Relaxed structures: CO2

Films of CO2 were cut with (001), (100) or (101) faces. Each has the bulk's composition, and bare surfaces. The in-plane lattice was held at the bulk's, and all atoms relaxed.

The (100) surface of CO2 (P41212), 10.2 Å film, relaxed in PBE:
30
Lattice="4.0717 0 0 0 5.6446 0 0 0 21.9244" pbc="T T F"
O 0.966 4.194 5.404
O 3.638 0.995 6.402
C 0.588 3.93 6.495
C 3.405 0.166 7.216
O 3.571 4.463 7.164
O 1.183 2.979 7.274
O 2.848 0.349 8.485
C 1.212 2.832 8.687
O 2.598 2.637 8.944
O 0.553 1.659 9.059
C 3.232 1.461 9.219
O 0.861 4.022 9.291
O 3.057 1.176 10.605
C 0.704 4.24 10.702
O 3.372 4.475 10.865
O 1.337 5.403 11.059
C 2.74 5.638 11.222
O 1.022 3.057 11.32
O 2.897 0.212 12.633
C 1.196 2.772 12.706
O 2.589 2.575 12.865
O 0.562 1.596 12.981
C 3.247 1.401 13.238
O 0.812 3.884 13.439
O 3.219 1.254 14.65
C 1.369 4.068 14.709
O 1.535 5.416 14.76
C 2.624 0.304 15.429
O 1.603 3.239 15.523
O 3.002 0.039 16.52

The (101) surface of CO2 (P41212), 9.9 Å film, relaxed in PBE:
36
Lattice="6.9599 0 0 0 4.0717 0 0 0 22.4394" pbc="T T F"
O 0.116 0.876 6.414
O 3.39 3.186 6.373
C 0.769 1.301 7.308
O 0.834 2.673 7.515
C 3.695 3.036 7.5
O 4.251 1.267 7.617
O 4.987 3.377 8.155
C 4.955 0.598 8.342
O 1.503 0.657 8.259
C 1.547 3.319 8.497
O 2.862 2.973 8.64
O 5.782 1.027 9.337
O 0.897 3.137 9.761
O 3.877 0.996 10.469
C 5.222 1.28 10.625
O 5.361 2.685 10.835
O 1.725 1.424 11.041
C 1.469 2.834 10.982
O 2.62 3.46 11.399
C 2.876 0.799 11.458
O 5.944 0.649 11.604
C 6.083 3.316 11.814
O 0.468 3.032 11.971
O 3.448 1.101 12.678
O 5.523 3.063 13.102
O 1.483 0.937 13.799
C 2.798 1.283 13.942
C 6.35 2.633 14.097
O 2.842 2.693 14.18
O 6.318 1.341 14.284
O 0.094 3.303 14.823
O 3.511 0.637 14.924
C 0.65 1 14.94
C 3.576 3.337 15.131
O 4.229 2.912 16.025
O 0.956 1.15 16.066
